Relaxed structures: BaSe

Hydrostatic pressure was applied to BaSe. The atoms and the lattice relaxed at each pressure.

BaSe (Fm-3m), relaxed in rev-vdW-DF2 (VASP):
{"group": "Fm-3m", "cell": {"a": 6.599}, "sites": [["Ba", "4a", 0, 0, 0], ["Se", "4b", 0, 0, 0.5]]}

BaSe (Fm-3m), relaxed in MS2 (VASP):
{"group": "Fm-3m", "cell": {"a": 6.623}, "sites": [["Ba", "4a", 0, 0, 0], ["Se", "4b", 0, 0, 0.5]]}

BaSe (Fm-3m), at 2 GPa, relaxed in PBEsol (GPAW):
{"group": "Fm-3m", "cell": {"a": 6.468}, "sites": [["Ba", "4a", 0, 0, 0], ["Se", "4b", 0, 0, 0.5]]}

BaSe (Fm-3m), at 2 GPa, relaxed in rev-vdW-DF2 (VASP):
{"group": "Fm-3m", "cell": {"a": 6.498}, "sites": [["Ba", "4a", 0, 0, 0], ["Se", "4b", 0, 0, 0.5]]}

BaSe (Fm-3m), at 2 GPa, relaxed in MS2 (VASP):
{"group": "Fm-3m", "cell": {"a": 6.521}, "sites": [["Ba", "4a", 0, 0, 0], ["Se", "4b", 0, 0, 0.5]]}

BaSe (Fm-3m), at 4 GPa, relaxed in PBEsol (GPAW):
{"group": "Fm-3m", "cell": {"a": 6.387}, "sites": [["Ba", "4a", 0, 0, 0], ["Se", "4b", 0, 0, 0.5]]}

BaSe (Fm-3m), at 4 GPa, relaxed in rev-vdW-DF2 (VASP):
{"group": "Fm-3m", "cell": {"a": 6.415}, "sites": [["Ba", "4a", 0, 0, 0], ["Se", "4b", 0, 0, 0.5]]}

BaSe (Fm-3m), at 4 GPa, relaxed in MS2 (VASP):
{"group": "Fm-3m", "cell": {"a": 6.437}, "sites": [["Ba", "4a", 0, 0, 0], ["Se", "4b", 0, 0, 0.5]]}

BaSe (Fm-3m), at 8 GPa, relaxed in PBEsol (GPAW):
{"group": "Fm-3m", "cell": {"a": 6.258}, "sites": [["Ba", "4a", 0, 0, 0], ["Se", "4b", 0, 0, 0.5]]}

BaSe (Fm-3m), at 8 GPa, relaxed in rev-vdW-DF2 (VASP):
{"group": "Fm-3m", "cell": {"a": 6.282}, "sites": [["Ba", "4a", 0, 0, 0], ["Se", "4b", 0, 0, 0.5]]}

BaSe (Fm-3m), at 8 GPa, relaxed in MS2 (VASP):
{"group": "Fm-3m", "cell": {"a": 6.303}, "sites": [["Ba", "4a", 0, 0, 0], ["Se", "4b", 0, 0, 0.5]]}
